Relaxed structures: Fe4CoPd2Ni

One point defect at a time was put into Fe4CoPd2Ni: Co vacancy; Fe-on-Ni antisite; H interstitial. The perfect cell has 32 atoms. Its lattice was held, and the atoms relaxed.

A neutral Co vacancy in Fe4CoPd2Ni (P4/mmm), 32-atom cell, spin-polarized, relaxed in PBEsol:
{"group": "I4/mmm", "cell": {"a": 10.278, "c": 7.282}, "sites": [["Co", "2b", 0, 0, 0.5], ["Co", "4c", 0, 0.5, 0], ["Fe", "16k", 0.1238, 0.3762, 0.25], ["Fe", "16m", 0.1254, 0.1254, 0.2542], ["Ni", "8h", 0.249, 0.249, 0], ["Pd", "8i", 0, 0.2417, 0], ["Pd", "8j", 0, 0.2511, 0.5]]}

A neutral Co vacancy in Fe4CoPd2Ni (P4/mmm), 32-atom cell, spin-polarized, relaxed in r2SCAN:
{"group": "I4/mmm", "cell": {"a": 10.58, "c": 7.192}, "sites": [["Co", "2b", 0, 0, 0.5], ["Co", "4c", 0, 0.5, 0], ["Fe", "16k", 0.1254, 0.3746, 0.25], ["Fe", "16m", 0.1235, 0.1235, 0.2519], ["Ni", "8h", 0.2486, 0.2486, 0], ["Pd", "8i", 0, 0.2441, 0], ["Pd", "8j", 0, 0.2508, 0.5]]}

A neutral Fe-on-Ni antisite in Fe4CoPd2Ni (P4/mmm), 32-atom cell, spin-polarized, relaxed in PBEsol:
{"group": "I4/mmm", "cell": {"a": 10.278, "c": 7.282}, "sites": [["Co", "8h", 0.2495, 0.2495, 0], ["Fe", "2a", 0, 0, 0], ["Fe", "16k", 0.1254, 0.3746, 0.25], ["Fe", "16m", 0.1268, 0.1268, 0.2532], ["Ni", "2b", 0, 0, 0.5], ["Ni", "4c", 0, 0.5, 0], ["Pd", "8i", 0, 0.2504, 0], ["Pd", "8j", 0, 0.2508, 0.5]]}

A neutral Fe-on-Ni antisite in Fe4CoPd2Ni (P4/mmm), 32-atom cell, spin-polarized, relaxed in r2SCAN:
{"group": "I4/mmm", "cell": {"a": 10.58, "c": 7.192}, "sites": [["Co", "8h", 0.2492, 0.2492, 0], ["Fe", "2a", 0, 0, 0], ["Fe", "16k", 0.1241, 0.3759, 0.25], ["Fe", "16m", 0.1269, 0.1269, 0.254], ["Ni", "2b", 0, 0, 0.5], ["Ni", "4c", 0, 0.5, 0], ["Pd", "8i", 0, 0.2509, 0], ["Pd", "8j", 0, 0.2508, 0.5]]}

A neutral H interstitial in Fe4CoPd2Ni (P4/mmm), 32-atom cell, spin-polarized, relaxed in PBEsol:
{"group": "I4/mmm", "cell": {"a": 10.278, "c": 7.282}, "sites": [["Co", "8f", 0.25, 0.25, 0.25], ["Fe", "8h", 0.1265, 0.1265, 0.5], ["Fe", "8h", 0.1291, 0.1291, 0], ["Fe", "16l", 0.1257, 0.3742, 0.5], ["H", "2a", 0, 0, 0], ["Ni", "4d", 0, 0.5, 0.25], ["Ni", "4e", 0, 0, 0.2523], ["Pd", "16n", 0, 0.2505, 0.2505]]}

A neutral H interstitial in Fe4CoPd2Ni (P4/mmm), 32-atom cell, spin-polarized, relaxed in r2SCAN:
{"group": "I4/mmm", "cell": {"a": 10.58, "c": 7.192}, "sites": [["Co", "8f", 0.25, 0.25, 0.25], ["Fe", "8h", 0.1255, 0.1255, 0.5], ["Fe", "8h", 0.1282, 0.1282, 0], ["Fe", "16l", 0.1245, 0.375, 0], ["H", "2a", 0, 0, 0], ["Ni", "4d", 0, 0.5, 0.25], ["Ni", "4e", 0, 0, 0.2517], ["Pd", "16n", 0, 0.2505, 0.251]]}
